Relaxed structures: AuCuSn2

Biaxial strain was applied to AuCuSn2 in the (0001) plane. Positive strain is tensile. The atoms and the rest of the lattice relaxed, so that the only stress is the imposed one.

AuCuSn2 (P-3m1), -1.6% biaxial strain in the (0001) plane, relaxed in PBE (VASP):
{"group": "P-3m1", "cell": {"a": 4.241, "c": 5.4}, "sites": [["Au", "1b", 0, 0, 0.5], ["Cu", "1a", 0, 0, 0], ["Sn", "2d", "1/3", "2/3", 0.2267]]}

AuCuSn2 (P-3m1), -0.8% biaxial strain in the (0001) plane, relaxed in PBE (VASP):
{"group": "P-3m1", "cell": {"a": 4.275, "c": 5.365}, "sites": [["Au", "1b", 0, 0, 0.5], ["Cu", "1a", 0, 0, 0], ["Sn", "2d", "1/3", "2/3", 0.2274]]}

AuCuSn2 (P-3m1), +0.8% biaxial strain in the (0001) plane, relaxed in PBE (VASP):
{"group": "P-3m1", "cell": {"a": 4.344, "c": 5.306}, "sites": [["Au", "1b", 0, 0, 0.5], ["Cu", "1a", 0, 0, 0], ["Sn", "2d", "1/3", "2/3", 0.2288]]}

AuCuSn2 (P-3m1), +1.6% biaxial strain in the (0001) plane, relaxed in PBE (VASP):
{"group": "P-3m1", "cell": {"a": 4.379, "c": 5.284}, "sites": [["Au", "1b", 0, 0, 0.5], ["Cu", "1a", 0, 0, 0], ["Sn", "2d", "1/3", "2/3", 0.2301]]}

AuCuSn2 (P-3m1), +1.6% biaxial strain in the (0001) plane, other dimensions held, relaxed in PBE (VASP):
{"group": "P-3m1", "cell": {"a": 4.379, "c": 5.335}, "sites": [["Au", "1b", 0, 0, 0.5], ["Cu", "1a", 0, 0, 0], ["Sn", "2d", "1/3", "2/3", 0.2299]]}
